Relaxed structures: Nb2WMo

The amount of Pb in Nb2WMo was varied, by putting it in place of one Nb atom (site 2 of 4) in cells of 32, 16 and 8 atoms. In each cell the atoms and the lattice relaxed.

Pb substituting for Nb (site 2 of 4) in Nb2WMo (Pmm2), 6.25% Pb, relaxed in PBE (VASP):
{"group": "Fmm2", "cell": {"a": 9.207, "b": 12.916, "c": 18.375}, "sites": [["Mo", "4a", 0, 0, 0.3735], ["Mo", "4a", 0, 0, 0.8711], ["Mo", "8c", 0, 0.1256, 0.7522], ["Mo", "8c", 0, 0.1262, 0.2559], ["Mo", "8c", 0, 0.2497, 0.3719], ["Nb", "4a", 0, 0, 0.6283], ["Nb", "8c", 0, 0.1256, 0.4977], ["Nb", "8c", 0, 0.1257, 0.9944], ["Nb", "8c", 0, 0.2456, 0.1279], ["Nb", "16e", 0.2439, 0.1279, 0.6259], ["Nb", "16e", 0.2498, 0.1246, 0.8743], ["Pb", "4a", 0, 0, 0.1264], ["W", "8b", 0.25, 0.25, 0.2508], ["W", "8b", 0.25, 0.25, 0.4993], ["W", "8d", 0.2483, 0, 0.4989], ["W", "8d", 0.2497, 0, 0.2511]]}

Pb substituting for Nb (site 2 of 4) in Nb2WMo (Pmm2), 12.5% Pb, relaxed in PBE (VASP):
16
Lattice="3.2359 -4.6241 0 3.2359 4.6241 0 -3.2359 0 9.2196" pbc="T T T"
W 3.236 -4.605 0.017
W 3.236 -0.019 0.017
Mo 1.59 -2.312 0.104
Mo 1.646 2.312 0.104
Mo 3.236 -2.312 2.251
Nb 1.618 0 2.297
Nb 4.854 0 2.297
Mo 3.236 2.312 2.251
Nb 1.647 -2.312 4.508
Nb 1.589 2.312 4.508
W 0 0.001 4.595
W 3.236 -0.001 4.595
Pb 0 -2.312 6.936
Nb -1.618 0 6.929
Nb 1.618 0 6.929
Nb 0 2.312 6.979

Pb substituting for Nb (site 2 of 4) in Nb2WMo (Pmm2), 25% Pb, relaxed in PBE (VASP):
8
Lattice="-3.3103 0 0 0 -4.6001 0 0 0 9.2339" pbc="T T T"
W 0 0 0.013
Mo -1.655 -2.3 0.156
Mo 0 -2.3 2.259
Nb -1.655 0 2.304
Nb -1.655 -2.3 4.47
W 0 0 4.603
Nb -1.655 0 6.933
Pb 0 -2.3 6.962
